Relaxed structures: AcZnPO

Films of AcZnPO with (100) faces were cut to different thicknesses. Each has the bulk's composition, and bare surfaces. Indices refer to the conventional cell of the ordered crystal (P4/nmm). The in-plane lattice was held at the bulk's, and all atoms relaxed.

AcZnPO (P4/nmm), relaxed in PBEsol:
{"group": "P4/nmm", "origin": 2, "cell": {"a": 4.075, "c": 9.015}, "sites": [["Ac", "2c", 0.25, 0.25, 0.6465], ["O", "2b", 0.25, 0.75, 0.5], ["P", "2c", 0.25, 0.25, 0.1569], ["Zn", "2a", 0.25, 0.75, 0]]}

The (100) surface of AcZnPO (P4/nmm), 6.1 Å film, relaxed in HSE06:
12
Lattice="4.1187 0 0 0 9.1846 0 0 0 17.0753" pbc="T T F"
P 0 1.203 6.402
O 2.059 4.792 6.528
Ac 0 5.885 6.588
Zn 2.059 0.163 6.691
Zn 0 0.029 8.538
Ac 2.059 3.266 8.538
O 0 4.561 8.538
P 2.059 7.585 8.538
Zn 2.059 0.163 10.384
O 2.059 4.792 10.547
Ac 0 5.885 10.487
P 0 1.203 10.673

The (100) surface of AcZnPO (P4/nmm), 6.1 Å film, relaxed in PBEsol:
12
Lattice="4.0753 0 0 0 9.0149 0 0 0 17.0753" pbc="T T F"
P 0 1.178 6.404
O 2.038 4.693 6.534
Ac 0 5.817 6.592
Zn 2.038 0.136 6.739
Zn 0 0.043 8.538
Ac 2.038 3.188 8.538
O 0 4.495 8.538
P 2.038 7.421 8.538
Zn 2.038 0.136 10.337
O 2.038 4.693 10.541
Ac 0 5.817 10.483
P 0 1.178 10.672

The (100) surface of AcZnPO (P4/nmm), 6.1 Å film, relaxed in r2SCAN:
12
Lattice="4.1159 0 0 0 9.1829 0 0 0 17.0753" pbc="T T F"
P 0 1.179 6.405
O 2.058 4.79 6.52
Ac 0 5.904 6.575
Zn 2.058 0.155 6.728
Zn 0 0.037 8.538
Ac 2.058 3.263 8.538
O 0 4.574 8.538
P 2.058 7.59 8.538
Zn 2.058 0.155 10.347
Ac 0 5.904 10.5
O 2.058 4.79 10.555
P 0 1.179 10.671

The (100) surface of AcZnPO (P4/nmm), 10.2 Å film, relaxed in HSE06:
20
Lattice="4.1187 0 0 0 9.1846 0 0 0 21.1505" pbc="T T F"
O 2.059 4.916 6.432
P 0 1.175 6.471
Ac 0 6 6.591
Zn 2.059 0.124 6.744
Ac 2.059 3.285 8.359
O 0 4.575 8.432
P 2.059 7.63 8.596
Zn 0 9.177 8.603
P 0 1.424 10.575
O 2.059 4.452 10.575
Ac 0 5.809 10.575
Zn 2.059 9.182 10.575
Zn 0 9.177 12.548
P 2.059 7.63 12.554
O 0 4.575 12.719
Ac 2.059 3.285 12.791
Zn 2.059 0.124 14.407
Ac 0 6 14.56
P 0 1.175 14.679
O 2.059 4.916 14.719

The (100) surface of AcZnPO (P4/nmm), 10.2 Å film, relaxed in PBEsol:
20
Lattice="4.0753 0 0 0 9.0149 0 0 0 21.1505" pbc="T T F"
O 2.038 4.833 6.45
P 0 1.129 6.502
Ac 0 5.946 6.614
Zn 2.038 0.081 6.819
Ac 2.038 3.204 8.365
O 0 4.502 8.438
P 2.038 7.465 8.648
Zn 0 9.01 8.646
Zn 2.038 0.016 10.575
P 0 1.443 10.575
O 2.038 4.349 10.575
Ac 0 5.723 10.575
P 2.038 7.465 12.502
Zn 0 9.01 12.505
O 0 4.502 12.712
Ac 2.038 3.204 12.785
Zn 2.038 0.081 14.332
Ac 0 5.946 14.537
P 0 1.129 14.649
O 2.038 4.833 14.701

The (100) surface of AcZnPO (P4/nmm), 10.2 Å film, relaxed in r2SCAN:
20
Lattice="4.1159 0 0 0 9.1829 0 0 0 21.1505" pbc="T T F"
O 2.058 4.924 6.415
P 0 1.141 6.48
Ac 0 6.028 6.574
Zn 2.058 0.108 6.791
Ac 2.058 3.28 8.346
O 0 4.583 8.419
P 2.058 7.636 8.616
Zn 0 9.178 8.621
Zn 2.058 -0.001 10.575
P 0 1.419 10.575
O 2.058 4.443 10.575
Ac 0 5.816 10.575
P 2.058 7.636 12.534
Zn 0 9.178 12.53
O 0 4.583 12.732
Ac 2.058 3.28 12.805
Zn 2.058 0.108 14.36
Ac 0 6.028 14.576
P 0 1.141 14.671
O 2.058 4.924 14.736

The (100) surface of AcZnPO (P4/nmm), 14.3 Å film, relaxed in HSE06:
28
Lattice="4.1187 0 0 0 9.1846 0 0 0 25.2258" pbc="T T F"
O 2.059 4.984 6.374
P 0 1.196 6.491
Ac 0 6.075 6.561
Zn 2.059 0.143 6.766
Ac 2.059 3.342 8.272
O 0 4.619 8.376
Zn 0 0.005 8.623
P 2.059 7.646 8.587
O 2.059 4.48 10.479
P 0 1.391 10.609
Ac 0 5.815 10.565
Zn 2.059 9.151 10.601
Ac 2.059 3.191 12.613
O 0 4.512 12.613
P 2.059 7.669 12.613
Zn 0 9.123 12.613
P 0 1.391 14.617
Zn 2.059 9.151 14.625
O 2.059 4.48 14.747
Ac 0 5.815 14.66
Zn 0 0.005 16.603
P 2.059 7.646 16.639
O 0 4.619 16.85
Ac 2.059 3.342 16.954
Zn 2.059 0.143 18.46
P 0 1.196 18.735
Ac 0 6.075 18.665
O 2.059 4.984 18.851

The (100) surface of AcZnPO (P4/nmm), 14.3 Å film, relaxed in PBEsol:
28
Lattice="4.0753 0 0 0 9.0149 0 0 0 25.2258" pbc="T T F"
O 2.038 4.888 6.417
P 0 1.15 6.54
Ac 0 6.006 6.604
Zn 2.038 0.101 6.855
Ac 2.038 3.258 8.311
O 0 4.546 8.412
P 2.038 7.474 8.655
Zn 0 9.011 8.677
O 2.038 4.392 10.498
P 0 1.399 10.617
Ac 0 5.741 10.585
Zn 2.038 8.992 10.618
Ac 2.038 3.103 12.613
O 0 4.43 12.613
P 2.038 7.531 12.613
Zn 0 8.977 12.613
P 0 1.399 14.609
Ac 0 5.741 14.64
Zn 2.038 8.992 14.608
O 2.038 4.392 14.727
Zn 0 9.011 16.549
P 2.038 7.474 16.571
O 0 4.546 16.814
Ac 2.038 3.258 16.915
Zn 2.038 0.101 18.371
Ac 0 6.006 18.622
P 0 1.15 18.686
O 2.038 4.888 18.808

The (100) surface of AcZnPO (P4/nmm), 14.3 Å film, relaxed in r2SCAN:
28
Lattice="4.1159 0 0 0 9.1829 0 0 0 25.2258" pbc="T T F"
O 2.058 4.992 6.356
P 0 1.157 6.501
Ac 0 6.104 6.544
Zn 2.058 0.126 6.816
Ac 2.058 3.338 8.258
O 0 4.629 8.363
Zn 0 0.003 8.643
P 2.058 7.65 8.612
O 2.058 4.474 10.473
P 0 1.382 10.608
Ac 0 5.825 10.564
Zn 2.058 9.149 10.607
Ac 2.058 3.176 12.613
O 0 4.511 12.613
P 2.058 7.687 12.613
Zn 0 9.13 12.613
P 0 1.382 14.618
Zn 2.058 9.149 14.619
Ac 0 5.825 14.662
O 2.058 4.474 14.753
Zn 0 0.003 16.583
P 2.058 7.65 16.614
O 0 4.629 16.863
Ac 2.058 3.338 16.967
Zn 2.058 0.126 18.41
P 0 1.157 18.725
Ac 0 6.104 18.682
O 2.058 4.992 18.87

The (100) surface of AcZnPO (P4/nmm), 18.3 Å film, relaxed in HSE06:
36
Lattice="4.1187 0 0 0 9.1846 0 0 0 29.3011" pbc="T T F"
O 2.059 5.026 6.338
P 0 1.221 6.485
Ac 0 6.119 6.534
Zn 2.059 0.168 6.761
Ac 2.059 3.38 8.227
O 0 4.653 8.339
Zn 0 0.028 8.619
P 2.059 7.67 8.571
O 2.059 4.501 10.437
Ac 0 5.84 10.542
P 0 1.396 10.612
Zn 2.059 9.16 10.601
Ac 2.059 3.204 12.55
O 0 4.52 12.569
P 2.059 7.671 12.599
Zn 0 9.118 12.622
P 0 1.354 14.651
O 2.059 4.495 14.651
Ac 0 5.804 14.651
Zn 2.059 9.107 14.651
O 0 4.52 16.732
P 2.059 7.671 16.702
Zn 0 9.118 16.679
Ac 2.059 3.204 16.751
P 0 1.396 18.689
Zn 2.059 9.16 18.7
Ac 0 5.84 18.759
O 2.059 4.501 18.865
Zn 0 0.028 20.682
P 2.059 7.67 20.731
O 0 4.653 20.962
Ac 2.059 3.38 21.074
Zn 2.059 0.168 22.54
P 0 1.221 22.816
Ac 0 6.119 22.767
O 2.059 5.026 22.963

The (100) surface of AcZnPO (P4/nmm), 18.3 Å film, relaxed in PBEsol:
36
Lattice="4.0753 0 0 0 9.0149 0 0 0 29.3011" pbc="T T F"
O 2.038 4.919 6.407
P 0 1.172 6.555
Ac 0 6.039 6.6
Zn 2.038 0.122 6.867
Ac 2.038 3.287 8.295
O 0 4.573 8.402
Zn 0 0.014 8.69
P 2.038 7.493 8.658
O 2.038 4.411 10.483
P 0 1.404 10.636
Ac 0 5.764 10.584
Zn 2.038 9.001 10.634
Ac 2.038 3.119 12.579
O 0 4.443 12.597
P 2.038 7.532 12.618
Zn 0 8.969 12.637
P 0 1.359 14.651
O 2.038 4.427 14.651
Ac 0 5.745 14.651
Zn 2.038 8.95 14.651
Ac 2.038 3.119 16.722
O 0 4.443 16.704
P 2.038 7.532 16.683
Zn 0 8.969 16.664
P 0 1.404 18.665
Ac 0 5.764 18.717
Zn 2.038 9.001 18.667
O 2.038 4.411 18.819
Zn 0 0.014 20.611
P 2.038 7.493 20.643
O 0 4.573 20.899
Ac 2.038 3.287 21.006
Zn 2.038 0.122 22.434
P 0 1.172 22.746
Ac 0 6.039 22.701
O 2.038 4.919 22.894

The (100) surface of AcZnPO (P4/nmm), 18.3 Å film, relaxed in r2SCAN:
36
Lattice="4.1159 0 0 0 9.1829 0 0 0 29.3011" pbc="T T F"
O 2.058 5.033 6.322
P 0 1.182 6.496
Ac 0 6.145 6.519
Zn 2.058 0.151 6.813
Ac 2.058 3.375 8.216
O 0 4.661 8.328
Zn 0 0.025 8.639
P 2.058 7.673 8.598
O 2.058 4.495 10.432
Ac 0 5.851 10.541
P 0 1.385 10.612
Zn 2.058 9.158 10.609
Ac 2.058 3.19 12.551
O 0 4.52 12.57
P 2.058 7.69 12.604
Zn 0 9.123 12.625
P 0 1.342 14.651
O 2.058 4.497 14.651
Ac 0 5.82 14.651
Zn 2.058 9.107 14.651
O 0 4.52 16.731
P 2.058 7.69 16.697
Zn 0 9.123 16.676
Ac 2.058 3.19 16.75
P 0 1.385 18.689
Zn 2.058 9.158 18.692
Ac 0 5.851 18.76
O 2.058 4.495 18.869
Zn 0 0.025 20.662
P 2.058 7.673 20.704
O 0 4.661 20.973
Ac 2.058 3.375 21.085
Zn 2.058 0.151 22.489
P 0 1.182 22.805
Ac 0 6.145 22.782
O 2.058 5.033 22.979
